Relaxed structures: Pt2Ni2SiGe3

In Pt2Ni2SiGe3, one Pt atom in 8 (next to 5 Ge, 4 Ni and 1 Si) was replaced by Zn or Pb. All runs used one cell of 32 atoms, in which the atoms and the lattice relaxed.

Pt2Ni2SiGe3 (Pm), relaxed in r2SCAN:
{"group": "Pm", "cell": {"a": 5.494, "b": 3.566, "c": 5.986, "beta": 90.48}, "sites": [["Ge", "1a", 0.1805, 0, 0.5887], ["Ge", "1b", 0.3207, 0.5, 0.0893], ["Ge", "1b", 0.8111, 0.5, 0.4129], ["Ni", "1a", 0.5011, 0, 0.3038], ["Ni", "1b", 0.9964, 0.5, 0.8083], ["Pt", "1a", 0.9983, 0, 0.1801], ["Pt", "1b", 0.5058, 0.5, 0.7007], ["Si", "1a", 0.6862, 0, 0.9162]]}

Pt2Ni2SiGe3 (Pm), relaxed in PBEsol:
{"group": "Pm", "cell": {"a": 5.471, "b": 3.564, "c": 5.93, "beta": 90.49}, "sites": [["Ge", "1a", 0.1776, 0, 0.5913], ["Ge", "1b", 0.3237, 0.5, 0.0917], ["Ge", "1b", 0.8116, 0.5, 0.4103], ["Ni", "1a", 0.5033, 0, 0.3074], ["Ni", "1b", 0.9933, 0.5, 0.8108], ["Pt", "1a", 0.0015, 0, 0.1781], ["Pt", "1b", 0.5024, 0.5, 0.6976], ["Si", "1a", 0.6867, 0, 0.9128]]}

Zn substituting for Pt (next to 5 Ge, 4 Ni and 1 Si) in Pt2Ni2SiGe3 (Pm), 1 in 8, relaxed in r2SCAN:
32
Lattice="-5.4282 0 5.9438 5.4968 0 6.0068 5.4625 7.1829 0.0315" pbc="T T T"
Pt 2.751 1.804 1.809
Pt 2.766 5.391 1.809
Ge 0.98 3.608 2.442
Ge 0.968 0 2.482
Ge -0.996 1.722 3.494
Ge 4.429 1.821 3.548
Ge 4.466 5.461 3.525
Ni -2.656 0 4.193
Ni 2.711 0 4.221
Ni 2.76 3.63 4.15
Pt 0.008 3.538 4.876
Pt 5.47 3.645 4.908
Zn 0.181 0 5.019
Ge 1.846 1.875 5.449
Ge 1.764 5.381 5.442
Ge 7.309 5.308 5.48
Si -1.722 0 6.462
Si 3.773 0 6.484
Si -1.656 3.583 6.494
Si 3.806 3.6 6.526
Ni 0.007 1.735 7.093
Ni 5.47 1.805 7.124
Ni 0.007 5.378 7.093
Ni 5.47 5.448 7.125
Pt 2.8 1.792 7.784
Pt 2.785 5.379 7.784
Ge 1.033 0 8.444
Ge 1.014 3.575 8.417
Ge 4.464 5.362 9.524
Ni 2.794 3.552 10.126
Pt 0.048 0 10.844
Ge 1.798 1.802 11.417

Zn substituting for Pt (next to 5 Ge, 4 Ni and 1 Si) in Pt2Ni2SiGe3 (Pm), 1 in 8, relaxed in PBEsol:
32
Lattice="-5.4068 0 5.8745 5.476 0 5.9375 5.4414 7.1865 0.0315" pbc="T T T"
Pt 2.725 1.801 1.805
Pt 2.738 5.394 1.812
Ge 0.953 0 2.435
Ge 0.959 3.605 2.393
Ge -0.987 1.707 3.484
Ge 4.418 1.822 3.522
Ge 4.454 5.479 3.515
Ni -2.662 0 4.11
Ni 2.718 0 4.148
Ni 2.765 3.635 4.079
Pt 0.022 3.539 4.83
Pt 5.463 3.647 4.861
Zn 0.225 0 4.995
Ge 1.861 1.881 5.369
Ge 7.303 5.305 5.4
Ge 1.768 5.38 5.362
Si -1.722 0 6.382
Si 3.757 0 6.434
Si -1.646 3.585 6.446
Si 3.795 3.601 6.477
Ni -0.009 1.738 6.993
Ni 5.433 1.8 7.028
Ni -0.009 5.386 6.997
Ni 5.433 5.448 7.024
Pt 2.772 1.793 7.718
Pt 2.759 5.386 7.711
Ge 1.009 0 8.327
Ge 0.993 3.581 8.299
Ge 4.453 5.365 9.428
Ni 2.799 3.551 9.985
Pt 0.059 0 10.733
Ge 1.802 1.807 11.268

Pb substituting for Pt (next to 5 Ge, 4 Ni and 1 Si) in Pt2Ni2SiGe3 (Pm), 1 in 8, relaxed in r2SCAN:
32
Lattice="-5.4463 0 6.0224 5.536 0 6.1059 5.4911 7.3199 0.0418" pbc="T T T"
Pt 2.783 1.888 1.809
Pt 2.772 5.507 1.807
Ge 1.03 0 2.429
Ge 1.027 3.634 2.506
Ge -1.018 1.839 3.476
Ge 4.473 5.481 3.517
Ge 4.442 1.853 3.605
Ni -2.773 0 4.221
Ni 2.801 3.766 4.161
Ni 2.784 0 4.317
Pt 0.02 3.619 4.929
Pt 5.511 3.7 4.971
Pb 0.15 0 5.253
Ge 1.992 2.059 5.533
Ge 1.731 5.465 5.488
Ge 7.483 5.261 5.574
Si -2.134 0 6.536
Si 3.802 0 6.595
Si -1.543 3.66 6.66
Si 3.948 3.66 6.702
Ni 0.019 5.487 7.214
Ni 5.511 1.833 7.256
Ni 0.074 1.952 7.316
Ni 5.565 5.368 7.358
Pt 2.817 1.813 7.871
Pt 2.828 5.432 7.873
Ge 1.024 0 8.562
Ge 1.072 3.686 8.571
Ge 4.487 5.466 9.669
Ni 2.846 3.554 10.226
Pt 0.031 0 10.997
Ge 1.776 1.855 11.552

Pb substituting for Pt (next to 5 Ge, 4 Ni and 1 Si) in Pt2Ni2SiGe3 (Pm), 1 in 8, relaxed in PBEsol:
32
Lattice="-5.4257 0 5.9603 5.5036 0 6.0326 5.4646 7.3123 0.0362" pbc="T T T"
Pt 2.748 1.885 1.822
Pt 2.729 5.503 1.798
Ge 0.993 0 2.375
Ge 0.991 3.634 2.459
Ge -1.016 1.813 3.452
Ge 4.449 5.499 3.489
Ge 4.435 1.856 3.585
Ni 2.799 3.766 4.079
Ni -2.74 0 4.163
Ni 2.78 0 4.221
Pt 0.024 3.598 4.891
Pt 5.489 3.714 4.928
Pb 0.186 0 5.216
Ge 2.004 2.061 5.439
Ge 1.742 5.448 5.417
Ge 7.468 5.251 5.475
Si -2.096 0 6.497
Si 3.77 0 6.529
Si -1.551 3.651 6.613
Si 3.914 3.661 6.65
Ni 5.458 1.833 7.142
Ni -0.007 5.48 7.106
Ni 0.037 1.922 7.218
Ni 5.502 5.39 7.254
Pt 2.768 1.809 7.795
Pt 2.787 5.427 7.819
Ge 0.996 0 8.465
Ge 1.03 3.679 8.455
Ge 4.474 5.456 9.582
Ni 2.838 3.546 10.075
Pt 0.046 0 10.898
Ge 1.781 1.864 11.414
